Relaxed structures: Mg2Sc6N

In Mg2Sc6N, every Sc atom was replaced by Al, Ga, Y or In. Each began in the structure of Mg2Sc6N, and the atoms and the lattice relaxed within its symmetry.

Mg2Sc6N (Fm-3m), relaxed in PBEsol (our DFT code):
{"group": "Fm-3m", "cell": {"a": 9.048}, "sites": [["Mg", "8c", 0.25, 0.25, 0.25], ["N", "4a", 0, 0, 0], ["Sc", "24e", 0, 0, 0.2425]]}

Mg2Sc6N (Fm-3m), relaxed in rMS-RPBEl (VASP):
{"group": "Fm-3m", "cell": {"a": 9.223}, "sites": [["Mg", "8c", 0.25, 0.25, 0.25], ["N", "4a", 0, 0, 0], ["Sc", "24e", 0, 0, 0.243]]}

Mg2Sc6N (Fm-3m), relaxed in HSE06 (our DFT code):
{"group": "Fm-3m", "cell": {"a": 9.137}, "sites": [["Mg", "8c", 0.25, 0.25, 0.25], ["N", "4a", 0, 0, 0], ["Sc", "24e", 0, 0, 0.2413]]}

Mg2Al6N (Fm-3m), unstable to distortion according to a learned potential, relaxed in r2SCAN (our DFT code):
{"group": "Fm-3m", "cell": {"a": 8.266}, "sites": [["Al", "24e", 0, 0, 0.2537], ["Mg", "8c", 0.25, 0.25, 0.25], ["N", "4a", 0, 0, 0]]}

Mg2Al6N (Fm-3m), unstable to distortion according to a learned potential, relaxed in rMS-RPBEl (VASP):
{"group": "Fm-3m", "cell": {"a": 8.39}, "sites": [["Al", "24e", 0, 0, 0.2532], ["Mg", "8c", 0.25, 0.25, 0.25], ["N", "4a", 0, 0, 0]]}

Mg2Al6N (Fm-3m), unstable to distortion according to a learned potential, relaxed in HSE06 (our DFT code):
{"group": "Fm-3m", "cell": {"a": 8.336}, "sites": [["Al", "24e", 0, 0, 0.2522], ["Mg", "8c", 0.25, 0.25, 0.25], ["N", "4a", 0, 0, 0]]}

Mg2Ga6N (Fm-3m), unstable to distortion according to a learned potential, relaxed in r2SCAN (our DFT code):
{"group": "Fm-3m", "cell": {"a": 8.588}, "sites": [["Ga", "24e", 0, 0, 0.2536], ["Mg", "8c", 0.25, 0.25, 0.25], ["N", "4a", 0, 0, 0]]}

Mg2Ga6N (Fm-3m), unstable to distortion according to a learned potential, relaxed in rMS-RPBEl (VASP):
{"group": "Fm-3m", "cell": {"a": 8.663}, "sites": [["Ga", "24e", 0, 0, 0.2549], ["Mg", "8c", 0.25, 0.25, 0.25], ["N", "4a", 0, 0, 0]]}

Mg2Ga6N (Fm-3m), unstable to distortion according to a learned potential, relaxed in HSE06 (our DFT code):
{"group": "Fm-3m", "cell": {"a": 8.683}, "sites": [["Ga", "24e", 0, 0, 0.2509], ["Mg", "8c", 0.25, 0.25, 0.25], ["N", "4a", 0, 0, 0]]}

Mg2Y6N (Fm-3m), relaxed in rMS-RPBEl (VASP):
{"group": "Fm-3m", "cell": {"a": 9.956}, "sites": [["Mg", "8c", 0.25, 0.25, 0.25], ["N", "4a", 0, 0, 0], ["Y", "24e", 0, 0, 0.242]]}

Mg2Y6N (Fm-3m), relaxed in HSE06 (our DFT code):
{"group": "Fm-3m", "cell": {"a": 9.893}, "sites": [["Mg", "8c", 0.25, 0.25, 0.25], ["N", "4a", 0, 0, 0], ["Y", "24e", 0, 0, 0.2418]]}

Mg2In6N (Fm-3m), unstable to distortion according to a learned potential, relaxed in r2SCAN (our DFT code):
{"group": "Fm-3m", "cell": {"a": 9.432}, "sites": [["In", "24e", 0, 0, 0.2521], ["Mg", "8c", 0.25, 0.25, 0.25], ["N", "4a", 0, 0, 0]]}

Mg2In6N (Fm-3m), unstable to distortion according to a learned potential, relaxed in rMS-RPBEl (VASP):
{"group": "Fm-3m", "cell": {"a": 9.471}, "sites": [["In", "24e", 0, 0, 0.2533], ["Mg", "8c", 0.25, 0.25, 0.25], ["N", "4a", 0, 0, 0]]}

Mg2In6N (Fm-3m), unstable to distortion according to a learned potential, relaxed in HSE06 (our DFT code):
{"group": "Fm-3m", "cell": {"a": 9.491}, "sites": [["In", "24e", 0, 0, 0.251], ["Mg", "8c", 0.25, 0.25, 0.25], ["N", "4a", 0, 0, 0]]}

Mg2Al6N (Fm-3m), held on the lattice of Mg2Sc6N, relaxed in PBEsol (our DFT code):
{"group": "Fm-3m", "cell": {"a": 9.048}, "sites": [["Al", "24e", 0, 0, 0.2256], ["Mg", "8c", 0.25, 0.25, 0.25], ["N", "4a", 0, 0, 0]]}

Mg2Al6N (Fm-3m), held on the lattice of Mg2Sc6N, relaxed in r2SCAN (our DFT code):
{"group": "Fm-3m", "cell": {"a": 9.136}, "sites": [["Al", "24e", 0, 0, 0.2195], ["Mg", "8c", 0.25, 0.25, 0.25], ["N", "4a", 0, 0, 0]]}

Mg2Al6N (Fm-3m), held on the lattice of Mg2Sc6N, relaxed in rMS-RPBEl (VASP):
{"group": "Fm-3m", "cell": {"a": 9.223}, "sites": [["Al", "24e", 0, 0, 0.2223], ["Mg", "8c", 0.25, 0.25, 0.25], ["N", "4a", 0, 0, 0]]}

Mg2Al6N (Fm-3m), held on the lattice of Mg2Sc6N, relaxed in HSE06 (our DFT code):
{"group": "Fm-3m", "cell": {"a": 9.137}, "sites": [["Al", "24e", 0, 0, 0.2195], ["Mg", "8c", 0.25, 0.25, 0.25], ["N", "4a", 0, 0, 0]]}
